Computed properties of PbGeSSe (Pm)

PbGeSSe was modelled from SnGeSSe (Pm; itself made from GeSe by substitution) by replacing Sn by Pb.

How was it computed?
Structure relaxed by rev-vdW-DF2 in the program VASP. Also run on that structure: the hybrid PBE0@PBE (GPAW) and LAK (VASP).

Computing times, on virtual CPUs of a shared server
Method | k-points | One run
rev-vdW-DF2 (VASP) | 8×9×3 | not given
LAK (VASP) | 8×9×3 | not given
PBE0@PBE (GPAW) | 5×5×2 | 3.1 min on 4 CPUs
One run is the wall time to compute the 8-atom cell from scratch, at fixed geometry with those k-points, plus any analysis of its bands, orbitals and charges, which differs between methods.

An atom moved by 0.9 Å as the cell relaxed, so its bonds may not be those that it was built with. The PBE0@PBE k-mesh misses a band edge, which was reached by a step of 0.33 eV along the rev-vdW-DF2 bands. Spin-orbit coupling is left out of the properties listed below, though the crystal holds Pb. The formation energy's elemental references include the S8 molecule. In LAK, the conduction edge lies off the points of symmetry and was only roughly located, which at times puts the electron mass 10% or more off.

What does the calculation predict?
Property | Method and value
Band gap (eV) | rev-vdW-DF2 gives 0.29, PBE0@PBE gives 1.19, LAK gives 0.57
Formation energy (eV/atom) | rev-vdW-DF2 gives −0.419
Volume per atom (Å³) | rev-vdW-DF2 gives 25.50
Harmonic-mean electron mass (m_e) | LAK gives 0.450
Harmonic-mean hole mass (m_e) | LAK gives 0.25

Where are the atoms?
Monoclinic, Pm (No. 6), with a = 4.314 Å, b = 4.072 Å, c = 11.644 Å, β = 94.2°
S 1b (0.335, 1/2, 0.8787), 1a (0.617, 0, 0.1431)
Ge 1b (0.257, 1/2, 0.1260), 1a (0.753, 0, 0.3552)
Se 1a (0.778, 0, 0.6302), 1b (0.160, 1/2, 0.3542)
Pb 1a (0.818, 0, 0.8833), 1b (0.283, 1/2, 0.6294)